Crystal record: Ga4NPSb2 (R3m)

The starting structure is that of GaP (F-43m), with 1/2 of the P replaced by Sb and 1/4 of the P replaced by N in one ordered arrangement.

Method
Structure relaxed by PBEsol in the program VASP. Relaxed separately: the machine-learned potential PET-OMat-S.

Computing times, on virtual CPUs of a shared server
Method | k-points | One run
PBEsol (VASP) | 11×11×11 | 3.4 min on 6 CPUs
MS2 (VASP) | 11×11×11 | 6.1 min on 16 CPUs
PET-OMat-S | n/a | under 1 s on 1 CPU
One run is the wall time to compute the 8-atom cell from scratch, at fixed geometry with those k-points, plus any analysis of its bands, orbitals and charges, which differs between methods.

A machine-learned potential finds that this structure, once disturbed, distorts and gains at least 93 meV per atom. The density of states is a broadened average over interpolated bands, and can be 20% or more from the value at the Fermi level itself. The formation energy's elemental references include orthorhombic P.

Properties
Formation energy (eV/atom): PBEsol gives 0.026, PET-OMat-S gives 0.027
Volume per atom (Å³): PBEsol gives 21.82, PET-OMat-S gives 22.78
Bulk modulus (GPa): PET-OMat-S gives 56
Density of states at E_F (states/eV per atom): PBEsol gives 0.18

It has no band gap in PBEsol.

Stability
At 0 K, PET-OMat-S finds it unstable, with imaginary vibration in a supercell of 32 atoms (down to 91i cm⁻¹). In PBEsol it is unstable against its elements.

Structure
Trigonal, R3m (No. 160, hexagonal axes), with a = 3.927 Å, c = 39.206 Å
N 3a (0, 0, 0.5657)
P 3a (0, 0, 0.3044)
Ga 3a (0, 0, 0.9895), 3a (0, 0, 0.7531), 3a (0, 0, 0.5170), 3a (0, 0, 0.2435)
Sb 3a (0, 0, 0.0574), 3a (0, 0, 0.8192)